Relaxed structures: In2Ga5P3Sb4

In In2Ga5P3Sb4, one P atom in 9 (next to 4 In) was replaced by N, O or Te. All runs used one cell of 42 atoms, in which the atoms and the lattice relaxed.

In2Ga5P3Sb4 (Cm), relaxed in r2SCAN:
{"group": "Cm", "cell": {"a": 7.324, "b": 4.223, "c": 24.263, "beta": 95.76}, "sites": [["Ga", "2a", 0.0007, 0, 0.002], ["Ga", "2a", 0.1411, 0, 0.4239], ["Ga", "2a", 0.2087, 0.5, 0.1265], ["Ga", "2a", 0.3573, 0.5, 0.5726], ["Ga", "2a", 0.4248, 0, 0.2751], ["In", "2a", 0.0763, 0.5, 0.7291], ["In", "2a", 0.2899, 0, 0.8698], ["P", "2a", 0.1764, 0.5, 0.029], ["P", "2a", 0.2546, 0, 0.7635], ["P", "2a", 0.468, 0.5, 0.9038], ["Sb", "2a", 0.0372, 0.5, 0.6115], ["Sb", "2a", 0.105, 0, 0.3144], ["Sb", "2a", 0.3211, 0.5, 0.4629], ["Sb", "2a", 0.389, 0, 0.166]]}

In2Ga5P3Sb4 (Cm), relaxed in PBEsol:
{"group": "Cm", "cell": {"a": 7.29, "b": 4.206, "c": 24.179, "beta": 95.76}, "sites": [["Ga", "2a", 0.0006, 0, 0.0019], ["Ga", "2a", 0.1413, 0, 0.4239], ["Ga", "2a", 0.2086, 0.5, 0.1262], ["Ga", "2a", 0.3575, 0.5, 0.5728], ["Ga", "2a", 0.4249, 0, 0.275], ["In", "2a", 0.0764, 0.5, 0.7293], ["In", "2a", 0.2899, 0, 0.8697], ["P", "2a", 0.1761, 0.5, 0.0285], ["P", "2a", 0.2546, 0, 0.7635], ["P", "2a", 0.4679, 0.5, 0.9036], ["Sb", "2a", 0.0374, 0.5, 0.6119], ["Sb", "2a", 0.1049, 0, 0.3145], ["Sb", "2a", 0.3212, 0.5, 0.4632], ["Sb", "2a", 0.3887, 0, 0.1659]]}

In2Ga5P3Sb4 (Cm), relaxed in r2SCAN+D4:
{"group": "Cm", "cell": {"a": 7.291, "b": 4.207, "c": 24.166, "beta": 95.76}, "sites": [["Ga", "2a", 0.0007, 0, 0.0021], ["Ga", "2a", 0.1412, 0, 0.4238], ["Ga", "2a", 0.2087, 0.5, 0.1264], ["Ga", "2a", 0.3574, 0.5, 0.5725], ["Ga", "2a", 0.4249, 0, 0.275], ["In", "2a", 0.0764, 0.5, 0.7291], ["In", "2a", 0.29, 0, 0.8699], ["P", "2a", 0.1763, 0.5, 0.0289], ["P", "2a", 0.2546, 0, 0.7635], ["P", "2a", 0.468, 0.5, 0.9038], ["Sb", "2a", 0.0372, 0.5, 0.6115], ["Sb", "2a", 0.1049, 0, 0.3144], ["Sb", "2a", 0.321, 0.5, 0.4629], ["Sb", "2a", 0.3887, 0, 0.166]]}

In2Ga5P3Sb4 (Cm), relaxed in HSE06:
{"group": "Cm", "cell": {"a": 7.325, "b": 4.224, "c": 24.27, "beta": 95.76}, "sites": [["Ga", "2a", 0.0003, 0, 0.0009], ["Ga", "2a", 0.1413, 0, 0.4243], ["Ga", "2a", 0.2094, 0.5, 0.128], ["Ga", "2a", 0.3573, 0.5, 0.5725], ["Ga", "2a", 0.4252, 0, 0.2762], ["In", "2a", 0.0759, 0.5, 0.7283], ["In", "2a", 0.2894, 0, 0.8688], ["P", "2a", 0.1767, 0.5, 0.0296], ["P", "2a", 0.2543, 0, 0.7629], ["P", "2a", 0.4676, 0.5, 0.9028], ["Sb", "2a", 0.0371, 0.5, 0.6113], ["Sb", "2a", 0.105, 0, 0.3147], ["Sb", "2a", 0.3211, 0.5, 0.4629], ["Sb", "2a", 0.3893, 0, 0.1666]]}

In2Ga5P3Sb4 (Cm), relaxed in HSE12s:
{"group": "Cm", "cell": {"a": 7.312, "b": 4.225, "c": 24.252, "beta": 95.78}, "sites": [["Ga", "2a", 0.0744, 0.5, 0.7238], ["Ga", "2a", 0.1424, 0, 0.4274], ["Ga", "2a", 0.2907, 0, 0.8722], ["Ga", "2a", 0.3585, 0.5, 0.5757], ["Ga", "2a", 0.4997, 0.5, 0.9991], ["In", "2a", 0.2104, 0.5, 0.1312], ["In", "2a", 0.4239, 0, 0.2716], ["P", "2a", 0.0324, 0, 0.0972], ["P", "2a", 0.2457, 0.5, 0.237], ["P", "2a", 0.3235, 0, 0.9705], ["Sb", "2a", 0.1114, 0.5, 0.8335], ["Sb", "2a", 0.1791, 0, 0.537], ["Sb", "2a", 0.3951, 0.5, 0.6853], ["Sb", "2a", 0.4628, 0, 0.3886]]}

N substituting for P (next to 4 In) in In2Ga5P3Sb4 (Cm), 1 in 9, relaxed in r2SCAN:
42
Lattice="-6.2899 3.6281 0.0003 6.2927 3.6331 -0.0007 -2.0956 -1.2099 -23.9705" pbc="T T T"
Ga -4.165 2.435 -23.924
Ga -0.024 2.437 -23.923
Ga -2.093 6.02 -23.923
P -4.16 2.438 -21.563
P -0.028 2.439 -21.562
P -2.093 6.016 -21.562
In 0.002 0.001 -20.793
In 2.1 3.632 -20.793
In -2.094 3.631 -20.561
P 0.002 0.001 -18.261
N -2.094 3.631 -18.337
P 2.1 3.633 -18.262
In -2.095 1.492 -17.616
In -3.947 4.699 -17.616
In -0.241 4.7 -17.616
Sb -2.095 1.24 -14.764
Sb -4.165 4.825 -14.764
Sb -0.023 4.827 -14.764
Ga -4.204 2.413 -13.807
Ga 0.012 2.414 -13.806
Ga 4.195 2.435 -13.807
Sb -4.204 2.413 -11.16
Sb 0.016 2.413 -11.16
Sb 4.196 2.439 -11.16
Ga -6.29 3.627 -10.187
Ga -2.095 3.63 -10.229
Ga 2.097 3.632 -10.188
Sb -6.288 3.627 -7.55
Sb -2.092 3.632 -7.579
Sb 2.098 3.633 -7.551
Ga -2.097 1.215 -6.599
Ga -4.188 4.836 -6.599
Ga -0.004 4.837 -6.588
Sb -2.095 1.212 -3.967
Sb -4.189 4.839 -3.967
Sb 0.001 4.84 -3.952
Ga -4.19 2.421 -2.995
Ga 0.002 2.414 -2.995
Ga 4.19 2.426 -2.995
P -4.183 2.425 -0.639
P 0.002 2.408 -0.64
P 4.185 2.429 -0.64

N substituting for P (next to 4 In) in In2Ga5P3Sb4 (Cm), 1 in 9, relaxed in PBEsol:
42
Lattice="-6.2643 3.6156 0 6.2652 3.6172 0 -2.0883 -1.2057 -23.8837" pbc="T T T"
Ga -4.152 2.424 -23.848
Ga -0.025 2.425 -23.846
Ga -2.088 5.998 -23.846
P -4.146 2.428 -21.485
P -0.029 2.428 -21.483
P -2.087 5.993 -21.483
In 0 0 -20.722
In 2.088 3.617 -20.722
In -2.088 3.616 -20.501
N -2.088 3.616 -18.279
P 0 0 -18.193
P 2.089 3.617 -18.193
In -2.088 1.486 -17.579
In -3.932 4.681 -17.579
In -0.244 4.681 -17.579
Sb -2.087 1.236 -14.735
Sb -4.148 4.806 -14.735
Sb -0.025 4.807 -14.734
Ga -4.188 2.404 -13.77
Ga 0.013 2.403 -13.77
Ga 4.177 2.427 -13.77
Sb -4.189 2.403 -11.133
Sb 0.016 2.401 -11.132
Sb 4.176 2.43 -11.133
Ga -2.086 3.617 -10.194
Ga -6.264 3.614 -10.146
Ga 2.087 3.618 -10.146
Sb -2.085 3.618 -7.555
Sb -6.264 3.612 -7.521
Sb 2.086 3.618 -7.521
Ga -2.088 1.213 -6.558
Ga -4.169 4.817 -6.558
Ga -0.006 4.818 -6.542
Sb -2.088 1.208 -3.941
Sb -4.173 4.82 -3.941
Sb -0.002 4.821 -3.921
Ga -4.172 2.413 -2.951
Ga 0.002 2.402 -2.951
Ga 4.17 2.417 -2.951
P -4.165 2.417 -0.608
P 0.001 2.396 -0.608
P 4.164 2.419 -0.608

N substituting for P (next to 4 In) in In2Ga5P3Sb4 (Cm), 1 in 9, relaxed in r2SCAN+D4:
42
Lattice="-6.2636 3.6147 0.0001 6.265 3.6171 -0.0003 -2.0876 -1.2053 -23.8764" pbc="T T T"
Ga -4.149 2.425 -23.833
Ga -0.025 2.426 -23.832
Ga -2.087 5.996 -23.832
P -4.143 2.428 -21.48
P -0.03 2.429 -21.479
P -2.086 5.99 -21.479
In 0.001 0 -20.711
In 2.089 3.617 -20.712
In -2.087 3.616 -20.482
N -2.087 3.616 -18.265
P 0.001 0 -18.187
P 2.09 3.617 -18.187
In -2.087 1.486 -17.548
In -3.932 4.681 -17.548
In -0.242 4.681 -17.547
Sb -2.087 1.235 -14.708
Sb -4.149 4.806 -14.708
Sb -0.024 4.807 -14.707
Ga -4.187 2.404 -13.751
Ga 0.012 2.404 -13.751
Ga 4.177 2.425 -13.751
Sb -4.187 2.403 -11.117
Sb 0.015 2.402 -11.117
Sb 4.177 2.428 -11.117
Ga -2.086 3.616 -10.189
Ga -6.263 3.613 -10.145
Ga 2.088 3.617 -10.145
Sb -2.085 3.617 -7.55
Sb -6.263 3.612 -7.52
Sb 2.087 3.618 -7.521
Ga -2.088 1.211 -6.573
Ga -4.17 4.817 -6.573
Ga -0.005 4.818 -6.56
Sb -2.087 1.208 -3.952
Sb -4.173 4.82 -3.952
Sb -0.001 4.82 -3.936
Ga -4.172 2.412 -2.982
Ga 0.001 2.403 -2.982
Ga 4.171 2.416 -2.982
P -4.165 2.416 -0.635
P 0.001 2.397 -0.635
P 4.165 2.419 -0.635

N substituting for P (next to 4 In) in In2Ga5P3Sb4 (Cm), 1 in 9, relaxed in HSE06:
42
Lattice="-6.2946 3.6189 0.0016 6.3079 3.6419 -0.0033 -2.0932 -1.2085 -23.9707" pbc="T T T"
Ga -4.158 2.435 -23.917
Ga -0.01 2.442 -23.918
Ga -2.078 6.023 -23.918
P -0.015 2.444 -21.55
P -2.078 6.018 -21.55
P -4.155 2.436 -21.549
In 0.008 0.004 -20.786
In 2.115 3.639 -20.788
In -2.086 3.631 -20.554
P -6.286 3.623 -18.256
N -2.086 3.631 -18.333
P 2.115 3.64 -18.259
In -2.091 1.492 -17.615
In -3.94 4.696 -17.615
In -0.232 4.701 -17.616
Sb -2.095 1.24 -14.77
Sb -4.161 4.819 -14.77
Sb -0.016 4.826 -14.772
Ga -4.211 2.404 -13.815
Ga 0.014 2.412 -13.814
Ga 4.203 2.44 -13.816
Sb -4.203 2.409 -11.165
Sb 0.023 2.415 -11.165
Sb 4.21 2.447 -11.167
Ga -6.297 3.616 -10.192
Ga -2.096 3.625 -10.235
Ga 2.103 3.633 -10.195
Sb -6.287 3.621 -7.553
Sb -2.084 3.632 -7.582
Sb 2.113 3.64 -7.556
Ga -2.1 1.211 -6.604
Ga -4.189 4.829 -6.604
Ga 0.002 4.837 -6.596
Sb -2.089 1.213 -3.968
Sb -4.181 4.837 -3.968
Sb 0.016 4.845 -3.956
Ga -4.191 2.416 -2.998
Ga 0.006 2.415 -3
Ga 4.201 2.432 -3.002
P -4.182 2.421 -0.634
P 0.009 2.409 -0.635
P 4.198 2.437 -0.637

N substituting for P (next to 4 In) in In2Ga5P3Sb4 (Cm), 1 in 9, relaxed in HSE12s:
42
Lattice="-6.2888 3.6207 0.0011 6.2976 3.6359 -0.0022 -2.0928 -1.2083 -23.9456" pbc="T T T"
Ga -4.158 2.434 -23.889
Ga -0.016 2.439 -23.889
Ga -2.082 6.018 -23.889
P -4.154 2.436 -21.524
P -0.02 2.441 -21.524
P -2.083 6.013 -21.524
In 0.006 0.003 -20.763
In 2.107 3.634 -20.764
In -2.088 3.629 -20.528
N -2.088 3.629 -18.315
P -6.283 3.623 -18.237
P 2.107 3.635 -18.239
In -2.091 1.496 -17.6
In -3.936 4.692 -17.6
In -0.24 4.696 -17.601
Sb -2.094 1.24 -14.759
Sb -4.159 4.818 -14.759
Sb -0.02 4.823 -14.759
Ga -4.207 2.405 -13.803
Ga 0.013 2.41 -13.802
Ga 4.196 2.437 -13.803
Sb -4.201 2.409 -11.155
Sb 0.02 2.413 -11.155
Sb 4.201 2.442 -11.156
Ga -6.291 3.618 -10.183
Ga -2.095 3.625 -10.226
Ga 2.099 3.63 -10.186
Sb -2.087 3.63 -7.574
Sb -6.283 3.622 -7.545
Sb 2.106 3.635 -7.547
Ga -2.097 1.212 -6.598
Ga -4.186 4.829 -6.598
Ga -0.001 4.834 -6.589
Sb -2.09 1.212 -3.963
Sb -4.182 4.835 -3.963
Sb 0.011 4.84 -3.95
Ga -4.188 2.417 -2.993
Ga 0.005 2.413 -2.994
Ga 4.194 2.428 -2.995
P -4.18 2.421 -0.631
P 0.006 2.407 -0.632
P 4.19 2.432 -0.633

O substituting for P (next to 4 In) in In2Ga5P3Sb4 (Cm), 1 in 9, spin-polarized, relaxed in r2SCAN:
42
Lattice="-6.3126 3.6457 -0.0002 6.3117 3.6441 0.0004 -2.1051 -1.2154 -23.9177" pbc="T T T"
Ga -4.182 2.446 -23.914
Ga -0.03 2.445 -23.912
Ga -2.106 6.042 -23.912
P -4.184 2.445 -21.531
P -0.028 2.444 -21.53
P -2.107 6.044 -21.53
In -0.001 -0.001 -20.78
In 2.102 3.644 -20.78
In -2.105 3.645 -20.593
O -2.101 3.647 -18.323
P -6.312 3.645 -18.242
P 2.103 3.646 -18.241
In -2.102 1.44 -17.549
In -4.013 4.75 -17.549
In -0.191 4.75 -17.546
Sb -2.105 1.248 -14.708
Sb -4.181 4.843 -14.708
Sb -0.029 4.844 -14.706
Ga -4.219 2.424 -13.755
Ga 0.011 2.423 -13.756
Ga 4.207 2.442 -13.756
Sb -4.22 2.424 -11.114
Sb 0.011 2.422 -11.114
Sb 4.206 2.443 -11.114
Ga -6.313 3.644 -10.155
Ga -2.104 3.645 -10.19
Ga 2.102 3.645 -10.154
Sb -6.314 3.643 -7.519
Sb -2.104 3.645 -7.542
Sb 2.101 3.645 -7.519
Ga -2.105 1.22 -6.583
Ga -4.205 4.857 -6.583
Ga -0.006 4.857 -6.572
Sb -2.105 1.216 -3.949
Sb -4.209 4.859 -3.949
Sb -0.003 4.859 -3.935
Ga -4.205 2.432 -2.995
Ga -0.001 2.423 -2.995
Ga 4.202 2.433 -2.995
P -4.201 2.435 -0.636
P -0.001 2.418 -0.635
P 4.197 2.435 -0.635

O substituting for P (next to 4 In) in In2Ga5P3Sb4 (Cm), 1 in 9, spin-polarized, relaxed in PBEsol:
42
Lattice="-6.284 3.628 -0.0002 6.2841 3.6281 0.0005 -2.0961 -1.2102 -23.8532" pbc="T T T"
Ga -4.165 2.433 -23.843
Ga -0.028 2.433 -23.841
Ga -2.096 6.015 -23.841
P -4.166 2.432 -21.47
P -0.027 2.431 -21.468
P -2.097 6.017 -21.468
In -6.286 3.626 -20.714
In 2.092 3.628 -20.713
In -2.096 3.627 -20.534
O -2.091 3.63 -18.271
P -6.283 3.626 -18.185
P 2.094 3.629 -18.185
In -2.093 1.437 -17.516
In -3.991 4.725 -17.516
In -0.192 4.726 -17.511
Sb -2.096 1.241 -14.686
Sb -4.162 4.82 -14.686
Sb -0.028 4.821 -14.682
Ga -4.203 2.411 -13.73
Ga 0.012 2.41 -13.732
Ga 4.188 2.434 -13.731
Sb -4.201 2.412 -11.096
Sb 0.012 2.409 -11.096
Sb 4.187 2.434 -11.096
Ga -2.094 3.628 -10.17
Ga -6.285 3.626 -10.13
Ga 2.092 3.628 -10.129
Sb -6.285 3.625 -7.503
Sb -2.093 3.629 -7.531
Sb 2.092 3.629 -7.503
Ga -2.096 1.215 -6.559
Ga -4.185 4.833 -6.559
Ga -0.007 4.834 -6.545
Sb -2.095 1.211 -3.937
Sb -4.188 4.836 -3.937
Sb -0.001 4.837 -3.92
Ga -4.186 2.421 -2.97
Ga 0 2.411 -2.971
Ga 4.183 2.423 -2.971
P -4.181 2.423 -0.62
P 0 2.406 -0.619
P 4.179 2.425 -0.619

O substituting for P (next to 4 In) in In2Ga5P3Sb4 (Cm), 1 in 9, spin-polarized, relaxed in r2SCAN+D4:
42
Lattice="-6.2864 3.6304 0 6.2856 3.629 0.0001 -2.0954 -1.2098 -23.8217" pbc="T T T"
P -4.165 2.435 -21.446
P -0.027 2.434 -21.445
P -2.097 6.019 -21.445
In 0 -0.001 -20.697
In 2.094 3.629 -20.697
In -2.096 3.63 -20.512
P 0.001 0.001 -18.166
O -2.092 3.632 -18.248
P 2.096 3.63 -18.166
In -2.093 1.436 -17.479
In -3.995 4.73 -17.479
In -0.191 4.73 -17.478
Sb -2.096 1.243 -14.651
Sb -4.163 4.824 -14.651
Sb -0.028 4.824 -14.649
Ga -4.202 2.414 -13.7
Ga 0.012 2.413 -13.7
Ga 4.19 2.433 -13.7
Sb -4.202 2.414 -11.07
Sb 0.011 2.411 -11.07
Sb 4.189 2.433 -11.069
Ga -6.287 3.629 -10.112
Ga -2.095 3.63 -10.149
Ga 2.093 3.63 -10.112
Sb -6.288 3.628 -7.489
Sb -2.095 3.63 -7.513
Sb 2.092 3.63 -7.488
Ga -2.096 1.215 -6.556
Ga -4.188 4.837 -6.556
Ga -0.006 4.836 -6.544
Sb -2.097 1.211 -3.934
Sb -4.191 4.838 -3.934
Sb -0.003 4.838 -3.919
Ga -4.187 2.422 -2.982
Ga 0 2.413 -2.982
Ga 4.184 2.423 -2.982
P -4.182 2.425 -0.631
P 0 2.407 -0.63
P 4.18 2.425 -0.63
Ga -2.068 3.646 0.001
Ga 2.067 3.645 0.002
Ga -0.001 7.227 0.002

Te substituting for P (next to 4 In) in In2Ga5P3Sb4 (Cm), 1 in 9, relaxed in r2SCAN:
42
Lattice="-6.393 3.7184 0.0096 6.3692 3.6773 -0.0192 -2.0683 -1.1941 -24.2824" pbc="T T T"
P -4.218 2.504 -22.012
P 0.081 2.491 -22.023
P 4.314 2.516 -22.032
In -2.065 3.747 -21.435
In 0.074 0.043 -21.206
In 2.19 3.733 -21.215
P 0.055 0.032 -18.596
P 2.171 3.723 -18.606
Te -2.079 3.739 -18.535
In -2.063 1.016 -17.574
In 1.964 1.396 -17.584
In 0.294 5.109 -17.573
Sb -2.115 1.242 -14.761
Sb 2.133 1.238 -14.771
Sb 0.003 4.941 -14.769
Ga -4.242 2.49 -13.822
Ga 0.02 2.477 -13.831
Ga 4.27 2.47 -13.84
Sb -4.255 2.483 -11.177
Sb -0.011 2.47 -11.186
Sb -2.144 6.165 -11.186
Ga 0.011 0.006 -10.26
Ga 2.126 3.697 -10.269
Ga -2.129 3.71 -10.245
Sb -0.004 -0.002 -7.612
Sb -2.142 3.703 -7.603
Sb 2.112 3.688 -7.622
Ga -2.127 1.24 -6.68
Ga 2.126 1.229 -6.69
Ga -0.009 4.934 -6.693
Sb -0.02 4.928 -4.05
Sb -2.136 1.236 -4.035
Sb 2.118 1.223 -4.045
Ga -4.262 2.479 -3.11
Ga -0.006 2.469 -3.119
Ga -2.143 6.17 -3.119
P -0.002 2.475 -0.754
P -2.135 6.17 -0.754
P -4.264 2.478 -0.745
Ga 0.017 0.029 -0.125
Ga -2.14 3.704 -0.125
Ga 2.149 3.691 -0.135

Te substituting for P (next to 4 In) in In2Ga5P3Sb4 (Cm), 1 in 9, relaxed in PBEsol:
42
Lattice="-6.368 3.7013 0.0086 6.3466 3.6642 -0.0172 -2.0664 -1.193 -24.1673" pbc="T T T"
P -4.212 2.487 -21.899
P 0.072 2.475 -21.909
P 4.288 2.501 -21.918
In -2.067 3.725 -21.322
In 0.062 0.037 -21.102
In 2.171 3.712 -21.111
P 0.047 0.027 -18.509
P 2.155 3.704 -18.518
Te -2.079 3.718 -18.442
In -2.065 1.008 -17.5
In 1.949 1.384 -17.508
In 0.28 5.08 -17.5
Sb -2.106 1.238 -14.701
Sb 2.127 1.234 -14.71
Sb 0.005 4.921 -14.71
Ga -4.225 2.479 -13.767
Ga 0.021 2.467 -13.775
Ga 4.256 2.461 -13.783
Sb -4.233 2.475 -11.133
Sb -0.007 2.463 -11.14
Sb -2.13 6.14 -11.14
Ga 0.014 0.009 -10.217
Ga -2.117 3.696 -10.198
Ga 2.123 3.684 -10.225
Sb 0 0.001 -7.579
Sb -2.13 3.689 -7.566
Sb 2.109 3.676 -7.587
Ga 2.121 1.227 -6.654
Ga -0.004 4.916 -6.659
Ga -2.115 1.236 -6.646
Sb -2.128 1.23 -4.011
Sb 2.109 1.219 -4.02
Sb -0.019 4.908 -4.027
Ga -4.247 2.467 -3.087
Ga -0.007 2.459 -3.095
Ga -2.133 6.143 -3.095
P -4.251 2.465 -0.728
P -0.005 2.465 -0.736
P -2.128 6.142 -0.736
Ga 0.013 0.024 -0.122
Ga -2.133 3.687 -0.121
Ga 2.136 3.676 -0.13

Te substituting for P (next to 4 In) in In2Ga5P3Sb4 (Cm), 1 in 9, relaxed in r2SCAN+D4:
42
Lattice="-6.3672 3.7028 0.009 6.3441 3.6628 -0.0181 -2.0631 -1.1911 -24.1757" pbc="T T T"
P -4.204 2.492 -21.915
P 0.08 2.48 -21.926
P 4.294 2.505 -21.935
In -2.059 3.731 -21.342
In 0.071 0.042 -21.115
In 2.179 3.717 -21.124
P 0.054 0.031 -18.516
Te -2.071 3.724 -18.453
P 2.161 3.707 -18.525
In -2.057 1.012 -17.499
In 1.955 1.389 -17.508
In 0.292 5.088 -17.496
Sb -2.109 1.236 -14.697
Sb 2.123 1.232 -14.706
Sb 0 4.919 -14.705
Ga -4.228 2.478 -13.762
Ga 0.017 2.465 -13.77
Ga 4.251 2.459 -13.779
Sb -4.239 2.472 -11.128
Sb -0.013 2.459 -11.136
Sb -2.137 6.138 -11.136
Ga 0.009 0.005 -10.214
Ga -2.123 3.694 -10.199
Ga 2.116 3.681 -10.223
Sb -0.005 -0.002 -7.578
Sb -2.135 3.687 -7.568
Sb 2.102 3.673 -7.587
Ga 2.116 1.224 -6.658
Ga -0.01 4.914 -6.662
Ga -2.12 1.234 -6.649
Sb -2.128 1.231 -4.016
Sb 2.109 1.218 -4.025
Sb -0.02 4.908 -4.031
Ga -4.245 2.468 -3.095
Ga -0.006 2.459 -3.103
Ga -2.134 6.144 -3.103
P -4.247 2.467 -0.738
P -0.001 2.466 -0.747
P -2.125 6.145 -0.747
Ga 0.018 0.029 -0.127
Ga -2.131 3.689 -0.127
Ga 2.141 3.677 -0.136

Te substituting for P (next to 4 In) in In2Ga5P3Sb4 (Cm), 1 in 9, relaxed in HSE06:
42
Lattice="-6.4011 3.6945 -0.0014 6.4021 3.6962 0.0028 -2.1419 -1.2366 -24.2472" pbc="T T T"
P -4.297 2.446 -21.97
P 0.016 2.446 -21.969
P 4.261 2.486 -21.968
In -2.14 3.691 -21.4
In -0.007 -0.004 -21.171
In 2.127 3.692 -21.169
P -0.005 -0.003 -18.559
P 2.129 3.693 -18.557
Te -2.139 3.692 -18.501
In -2.139 0.964 -17.559
In 1.9 1.361 -17.558
In 0.221 5.054 -17.559
Sb -2.138 1.224 -14.753
Sb 2.125 1.232 -14.751
Sb 0.002 4.928 -14.752
Ga -4.276 2.458 -13.817
Ga -0.001 2.459 -13.816
Ga 4.263 2.465 -13.814
Sb -4.265 2.464 -11.168
Sb -0.009 2.465 -11.166
Sb -2.136 6.15 -11.166
Ga -0.004 -0.002 -10.244
Ga -2.138 3.692 -10.228
Ga 2.131 3.693 -10.243
Sb -0.002 0 -7.597
Sb -2.136 3.693 -7.586
Sb 2.133 3.694 -7.595
Ga -2.136 1.228 -6.666
Ga 2.129 1.232 -6.665
Ga 0 4.927 -6.671
Sb -2.134 1.231 -4.023
Sb 2.133 1.232 -4.022
Sb 0.001 4.927 -4.029
Ga -4.27 2.461 -3.101
Ga -0.001 2.467 -3.1
Ga -2.131 6.156 -3.1
P -4.275 2.459 -0.733
P -0.001 2.472 -0.731
P -2.126 6.153 -0.731
Ga -0.001 0.019 -0.132
Ga -2.151 3.685 -0.132
Ga 2.15 3.685 -0.131
